Relaxed structures: Mn2Ni4Zn3

Films of Mn2Ni4Zn3 with (001) faces were cut to different thicknesses. Each has the bulk's composition, and bare surfaces. Indices refer to the conventional cell of the ordered crystal (C2/m). The in-plane lattice was held at the bulk's, and all atoms relaxed.

The (001) surface of Mn2Ni4Zn3 (C2/m), 7.4 Å film, spin-polarized, relaxed in PBEsol:
9
Lattice="3.6804 0 0 -1.8402 3.8567 0 0 0 19.4551" pbc="T T F"
Zn 0 3.673 6.553
Ni 0 1.231 7.386
Mn 1.84 2.673 8.042
Ni 1.84 0.302 8.954
Zn 0 1.774 9.728
Ni 1.84 3.246 10.501
Mn 1.84 0.875 11.413
Ni 0 2.318 12.069
Zn 1.84 3.732 12.902

The (001) surface of Mn2Ni4Zn3 (C2/m), 14.7 Å film, spin-polarized, relaxed in PBEsol:
18
Lattice="3.6804 0 0 -1.8402 3.8567 0 0 0 26.8082" pbc="T T F"
Zn 0 3.644 6.542
Ni 0 1.208 7.406
Mn 1.84 2.65 8.034
Ni 1.84 0.291 8.941
Zn 0 1.788 9.753
Ni 1.84 3.244 10.53
Mn 1.84 0.849 11.325
Ni 0 2.33 12.163
Zn 1.84 3.813 12.957
Zn 1.84 1.51 13.851
Ni 0 2.993 14.645
Mn 0 0.617 15.483
Ni 1.84 2.079 16.278
Zn 0 3.536 17.055
Ni 0 1.176 17.867
Mn 1.84 2.673 18.774
Ni 1.84 0.259 19.402
Zn 0 1.679 20.266

The (001) surface of Mn2Ni4Zn3 (C2/m), 22.1 Å film, spin-polarized, relaxed in PBEsol:
27
Lattice="3.6804 0 0 -1.8402 3.8567 0 0 0 34.1612" pbc="T T F"
Zn 0 3.663 6.523
Ni 0 1.223 7.389
Mn 1.84 2.664 8.016
Ni 1.84 0.306 8.924
Zn 0 1.804 9.739
Ni 1.84 3.26 10.515
Mn 1.84 0.864 11.312
Ni 0 2.34 12.156
Zn 1.84 3.819 12.945
Zn 1.84 1.514 13.842
Ni 0 2.997 14.649
Mn 0 0.61 15.477
Ni 1.84 2.077 16.267
Zn 0 3.549 17.081
Ni 0 1.164 17.895
Mn 1.84 2.63 18.684
Ni 1.84 0.244 19.512
Zn 0 1.727 20.319
Zn 1.84 3.279 21.216
Ni 1.84 0.901 22.005
Mn 0 2.377 22.849
Ni 1.84 3.837 23.646
Zn 1.84 1.437 24.422
Ni 0 2.935 25.237
Mn 0 0.577 26.145
Ni 1.84 2.018 26.772
Zn 0 3.435 27.638
